Tetragonal Li2HgSiSe4 from first principles

Li2HgSiSe4 was modelled from Na2CdSiSe4 (I-4) by replacing Na by Li, then replacing Cd by Hg.

Our DFT code relaxed the cell in HSE06, with our DFT code's soft PAW datasets, plane waves to 420 eV, Gaussian smearing of 0.02 eV. A copy was also relaxed with r2SCAN (our DFT code) and the machine-learned potential PET-MAD-S 1.6.

Computing times, on virtual CPUs of a shared AMD EPYC server
Method | k-points | One run
HSE06 (our DFT code) | 6×6×6 | 60 s on 6 CPUs
r2SCAN (our DFT code) | 6×6×6 | 66 s on 1 CPU
MS2 (GPAW) | 6×6×6 | not given
OFR2 (VASP) | 6×6×6 | not given
r2SCAN50 (our DFT code) | 3×3×3 | 1.7 min on 1 CPU
PET-MAD-S 1.6 | n/a | under 1 s on 1 CPU
One run is the wall time to compute the 8-atom cell from scratch, at fixed geometry with those k-points, plus any analysis of its bands, orbitals and charges, which differs between methods. Semilocal runs correct the energies, forces and stresses of r2SCAN50 (our DFT code) for a coarse k-mesh, and a single run's time leaves them out.

Spin-orbit coupling is left out of the properties listed below, though the crystal holds Hg.

Property | Method and value
Band gap (eV) | HSE06 gives 2.93, r2SCAN gives 2.38
Formation energy (eV/atom) | HSE06 gives −0.838, r2SCAN gives −0.840, PET-MAD-S 1.6 gives −0.845
Volume per atom (Å³) | HSE06 gives 24.39, r2SCAN gives 24.41, PET-MAD-S 1.6 gives 24.46
Bulk modulus (GPa) | PET-MAD-S 1.6 gives 35
Harmonic-mean electron mass (m_e) | r2SCAN gives 0.289
Shear modulus (GPa) | PET-MAD-S 1.6 gives 16

r2SCAN50 typically makes a semiconductor's gap 2.2 eV too wide. The hybrid r2SCAN50 in our DFT code disagrees on the band gap, giving 5.48 eV.

At 0 K, HSE06 finds no imaginary vibration at the zone centre.

The crystal is tetragonal (I-4). Its primitive cell in POSCAR format:
Li2HgSiSe4
1.0
-2.9568 5.5802 -2.9568
2.9568 5.5802 2.9568
2.9568 -5.5802 -2.9568
Li Si Se Hg
2 1 4 1
Direct
0 0 0
0.25 0.75 0.5
0.75 0.25 0.5
0.3996 0.9207 0.0479
0.0793 0.1272 0.4789
0.8728 0.3517 0.9521
0.6483 0.6004 0.5211
0.5 0.5 0